Computed properties of HgSnZnSe3 (P3m1)

HgSnZnSe3 was built from CdSnZnSe3 (P3m1; itself made from CdSe by substitution) by replacing Cd by Hg.

How was it computed?
We optimised the atoms and lattice with plane-wave PBEsol in VASP, keeping the symmetry. For comparison we relaxed it with the machine-learned potential PET-OMat-S, r2SCAN (GPAW) and rMS-RPBEl (VASP).

Computing times, on virtual CPUs of a shared Intel Xeon server
Method | k-points | One run
PBEsol (VASP) | 11×11×4 | not given
r2SCAN (GPAW) | 11×11×4 | 2 min on 6 CPUs
rMS-RPBEl (VASP) | 11×11×4 | not given
HSE06 (VASP) | 10×10×4 | not given
PET-OMat-S | n/a | under 1 s on 1 CPU
One run is the wall time to compute the 6-atom cell from scratch, at fixed geometry with those k-points, plus any analysis of its bands, orbitals and charges, which differs between methods. HSE06 (VASP) takes its exact exchange from every second k-point along each axis.

A machine-learned potential finds that this structure, once disturbed, distorts and gains at least 127 meV per atom. rMS-RPBEl is a regularised meta-GGA “made simple”, meant for molecules on metals. The density of states is a broadened average over interpolated bands, and can be 20% or more from the value at the Fermi level itself.

What does the calculation predict?
Formation energy (eV/atom): PBEsol gives −0.327, PET-OMat-S gives −0.287, r2SCAN gives −0.361, rMS-RPBEl gives −0.201
Volume per atom (Å³): PBEsol gives 22.25, PET-OMat-S gives 23.78, r2SCAN gives 22.96, rMS-RPBEl gives 23.12
Density of states at E_F (states/eV per atom): PBEsol gives 0.22, r2SCAN gives 0.20, rMS-RPBEl gives 0.23

It has no band gap in PBEsol. It has none in HSE06 either.

What is known of its stability?
At 0 K, PET-OMat-S finds it unstable, with imaginary vibration at the zone centre (down to 33i cm⁻¹).

Where are the atoms?
The crystal is trigonal (P3m1). Its primitive cell in POSCAR format:
HgSnZnSe3
1.0
3.9674 0 0
-1.9837 3.4359 0
0 0 9.7956
Zn Se Hg Sn
1 3 1 1
Direct
0 0 0.0075
0.3333 0.6667 0.8588
0 0 0.4996
0.6667 0.3333 0.1422
0.3333 0.6667 0.3183
0.6667 0.3333 0.6735